Relaxed structures: Ag3CuO2

In Ag3CuO2, one O atom in 8 was replaced by N, F or S. All runs used one cell of 24 atoms, in which the atoms and the lattice relaxed.

N substituting for O in Ag3CuO2 (R-3m), 1 in 8, relaxed in r2SCAN (VASP):
{"group": "R3m", "cell": {"a": 13.825, "c": 7.15}, "sites": [["Ag", "9b", 0.0794, 0.1588, 0.1726], ["Ag", "9b", 0.1697, 0.0848, 0.8398], ["Ag", "18c", 0.0856, 0.4148, 0.1609], ["Cu", "3a", 0, 0, 0.5165], ["Cu", "9b", 0.0104, 0.5052, 0.4936], ["N", "3a", 0, 0, 0.268], ["O", "3a", 0, 0, 0.7701], ["O", "9b", 0.0068, 0.5034, 0.2413], ["O", "9b", 0.0094, 0.5047, 0.7462]]}

N substituting for O in Ag3CuO2 (R-3m), 1 in 8, relaxed in PBEsol (VASP):
{"group": "R3m", "cell": {"a": 13.696, "c": 7.065}, "sites": [["Ag", "9b", 0.0794, 0.1588, 0.1718], ["Ag", "9b", 0.1697, 0.0848, 0.8386], ["Ag", "18c", 0.0855, 0.4147, 0.1618], ["Cu", "3a", 0, 0, 0.515], ["Cu", "9b", 0.0104, 0.5052, 0.4941], ["N", "3a", 0, 0, 0.2645], ["O", "3a", 0, 0, 0.7709], ["O", "9b", 0.0065, 0.5032, 0.2397], ["O", "9b", 0.0091, 0.5045, 0.7487]]}

F substituting for O in Ag3CuO2 (R-3m), 1 in 8, relaxed in r2SCAN (VASP):
{"group": "R3m", "cell": {"a": 14.171, "c": 7.016}, "sites": [["Ag", "9b", 0.0918, 0.1835, 0.1515], ["Ag", "9b", 0.1599, 0.08, 0.8357], ["Ag", "18c", 0.0098, 0.2479, 0.5038], ["Cu", "3a", 0, 0, 0.4781], ["Cu", "9b", 0.1784, 0.3569, 0.8433], ["F", "3a", 0, 0, 0.2104], ["O", "3a", 0, 0, 0.7351], ["O", "9b", 0.1722, 0.3444, 0.5867], ["O", "9b", 0.1788, 0.3576, 0.1005]]}

F substituting for O in Ag3CuO2 (R-3m), 1 in 8, relaxed in PBEsol (VASP):
{"group": "R3m", "cell": {"a": 14.025, "c": 6.933}, "sites": [["Ag", "9b", 0.0924, 0.1849, 0.1535], ["Ag", "9b", 0.1588, 0.0794, 0.8352], ["Ag", "18c", 0.0109, 0.2477, 0.5041], ["Cu", "3a", 0, 0, 0.4712], ["Cu", "9b", 0.1798, 0.3595, 0.845], ["F", "3a", 0, 0, 0.2004], ["O", "3a", 0, 0, 0.7306], ["O", "9b", 0.1729, 0.3459, 0.5865], ["O", "9b", 0.1796, 0.3591, 0.1042]]}

S substituting for O in Ag3CuO2 (R-3m), 1 in 8, relaxed in r2SCAN (VASP) (doubtful: two programs disagree under PBEsol):
{"group": "R3m", "cell": {"a": 14.117, "c": 7.226}, "sites": [["Ag", "9b", 0.0898, 0.1797, 0.1594], ["Ag", "9b", 0.1702, 0.0851, 0.8405], ["Ag", "18c", 0.0003, 0.2473, 0.4957], ["Cu", "3a", 0, 0, 0.5521], ["Cu", "9b", 0.1673, 0.3346, 0.8232], ["O", "3a", 0, 0, 0.802], ["O", "9b", 0.0038, 0.5019, 0.2399], ["O", "9b", 0.1715, 0.343, 0.073], ["S", "3a", 0, 0, 0.2637]]}

S substituting for O in Ag3CuO2 (R-3m), 1 in 8, relaxed in PBEsol (VASP) (doubtful: two programs disagree under PBEsol):
{"group": "R3m", "cell": {"a": 13.982, "c": 7.137}, "sites": [["Ag", "9b", 0.0896, 0.1793, 0.1599], ["Ag", "9b", 0.1703, 0.0852, 0.84], ["Ag", "18c", 0.0002, 0.2471, 0.4955], ["Cu", "3a", 0, 0, 0.5537], ["Cu", "9b", 0.1672, 0.3344, 0.8228], ["O", "3a", 0, 0, 0.8062], ["O", "9b", 0.0039, 0.5019, 0.2373], ["O", "9b", 0.1714, 0.3428, 0.0747], ["S", "3a", 0, 0, 0.2632]]}
